Relaxed structures: TiVO3

Biaxial strain was applied to TiVO3 in the (10-10) plane. Positive strain is tensile. The atoms and the rest of the lattice relaxed, so that the only stress is the imposed one.

TiVO3 (R3c), spin-polarized, relaxed in r2SCAN (VASP):
{"group": "R3c", "cell": {"a": 5.035, "c": 14.038}, "sites": [["O", "18b", 0.0143, 0.3621, 0.4173], ["Ti", "6a", 0, 0, 0.1512], ["V", "6a", 0, 0, 0.3471]]}

TiVO3 (R3c), -2% biaxial strain in the (10-10) plane, spin-polarized, relaxed in r2SCAN (VASP):
10
Lattice="-4.9345 0 -0.0001 -2.4673 -0.015 -4.452 2.4673 -4.5806 1.4693" pbc="T T T"
O -0.813 -3.452 -3.122
Ti -2.482 -2.521 -2.961
O -4.036 -1.153 -2.913
O -1.655 -1.155 -1.631
V -0.009 -4.392 -1.506
Ti -4.921 -0.222 -1.471
O -3.18 -3.426 -1.416
O -0.898 -3.435 0.048
V -2.458 -2.095 -0.015
O -4.221 -1.126 0.073

TiVO3 (R3c), -2% biaxial strain in the (10-10) plane, spin-polarized, relaxed in PBE (VASP):
10
Lattice="-4.9192 0 -0.0003 -2.4599 -0.0167 -4.4402 2.4597 -4.6311 1.464" pbc="T T T"
O -0.786 -3.491 -3.084
Ti -2.476 -2.525 -2.953
O -4.042 -1.162 -2.947
O -1.674 -1.167 -1.596
V -0.01 -4.475 -1.505
Ti -4.903 -0.202 -1.465
O -3.212 -3.461 -1.404
O -0.878 -3.469 0.005
V -2.449 -2.151 -0.017
O -4.167 -1.137 0.084

TiVO3 (R3c), -1% biaxial strain in the (10-10) plane, spin-polarized, relaxed in r2SCAN (VASP):
10
Lattice="-4.9848 0 0.0001 -2.4923 -0.0073 -4.4053 2.4924 -4.6301 1.461" pbc="T T T"
O -0.826 -3.476 -3.076
Ti -2.5 -2.538 -2.933
O -4.061 -1.157 -2.878
O -1.666 -1.159 -1.604
V -0.004 -4.44 -1.479
Ti -4.978 -0.219 -1.462
O -3.214 -3.464 -1.403
V -2.488 -2.121 -0.007
O -0.923 -3.468 0.055
O -4.262 -1.144 0.067

TiVO3 (R3c), -1% biaxial strain in the (10-10) plane, spin-polarized, relaxed in PBE (VASP):
{"group": "Cc", "cell": {"a": 8.786, "b": 4.969, "c": 5.533, "beta": 122.16}, "sites": [["O", "4a", 0.1588, 0.4032, 0.2533], ["O", "4a", 0.3453, 0.0896, 0.7508], ["O", "4a", 0.4984, 0.4321, 0.2519], ["Ti", "4a", 0.402, 0.2516, 0.4587], ["V", "4a", 0.0956, 0.249, 0.5351]]}

TiVO3 (R3c), +1% biaxial strain in the (10-10) plane, spin-polarized, relaxed in r2SCAN (VASP):
10
Lattice="-5.0855 0 0.0009 -2.542 0.0049 -4.3157 2.5425 -4.7278 1.4435" pbc="T T T"
O -0.853 -3.527 -2.989
Ti -2.536 -2.58 -2.88
O -4.114 -1.168 -2.812
O -1.69 -1.168 -1.554
V 0.004 -4.534 -1.43
O -3.281 -3.542 -1.376
Ti -5.093 -0.217 -1.448
V -2.547 -2.173 0.007
O -0.97 -3.532 0.068
O -4.346 -1.175 0.057

TiVO3 (R3c), +1% biaxial strain in the (10-10) plane, spin-polarized, relaxed in PBE (VASP):
10
Lattice="-5.0698 0 -0.0004 -2.5353 0.0075 -4.3037 2.535 -4.7813 1.4426" pbc="T T T"
O -0.821 -3.564 -2.95
Ti -2.529 -2.576 -2.872
O -4.113 -1.179 -2.843
O -1.714 -1.177 -1.519
V 0.004 -4.615 -1.423
O -3.313 -3.576 -1.365
Ti -5.076 -0.189 -1.441
O -0.957 -3.573 0.031
V -2.539 -2.229 0.008
O -4.292 -1.19 0.066

TiVO3 (R3c), +2% biaxial strain in the (10-10) plane, spin-polarized, relaxed in r2SCAN (VASP):
10
Lattice="-5.1359 0 0.0003 -2.5678 0.0105 -4.275 2.5679 -4.7764 1.4364" pbc="T T T"
O -0.868 -3.553 -2.952
Ti -2.556 -2.602 -2.858
O -4.141 -1.172 -2.782
O -1.7 -1.171 -1.533
V 0.007 -4.58 -1.406
O -3.314 -3.577 -1.364
Ti -5.148 -0.219 -1.439
V -2.575 -2.197 0.013
O -0.994 -3.565 0.074
O -4.39 -1.193 0.055

TiVO3 (R3c), +2% biaxial strain in the (10-10) plane, spin-polarized, relaxed in PBE (VASP):
{"group": "Cc", "cell": {"a": 8.523, "b": 5.12, "c": 5.584, "beta": 120.21}, "sites": [["O", "4a", 0.0023, 0.4418, 0.7474], ["O", "4a", 0.1558, 0.0873, 0.2458], ["O", "4a", 0.3403, 0.4033, 0.75], ["Ti", "4a", 0.0951, 0.2474, 0.54], ["V", "4a", 0.4065, 0.2514, 0.4668]]}

TiVO3 (R3c), +2% biaxial strain in the (10-10) plane, other dimensions held, spin-polarized, relaxed in r2SCAN (VASP):
{"group": "Cc", "cell": {"a": 8.721, "b": 5.136, "c": 5.589, "beta": 121.34}, "sites": [["O", "4a", 0.0078, 0.4415, 0.7468], ["O", "4a", 0.1506, 0.0804, 0.2468], ["O", "4a", 0.3394, 0.3925, 0.7484], ["Ti", "4a", 0.0987, 0.2486, 0.5492], ["V", "4a", 0.4035, 0.2505, 0.4588]]}

TiVO3 (R3c), +2% biaxial strain in the (10-10) plane, other dimensions held, spin-polarized, relaxed in PBE (VASP):
{"group": "Cc", "cell": {"a": 8.694, "b": 5.12, "c": 5.629, "beta": 120.98}, "sites": [["O", "4a", 0.003, 0.4396, 0.7473], ["O", "4a", 0.1543, 0.0868, 0.2468], ["O", "4a", 0.3406, 0.4011, 0.7485], ["Ti", "4a", 0.0963, 0.2487, 0.5419], ["V", "4a", 0.4058, 0.2505, 0.4657]]}
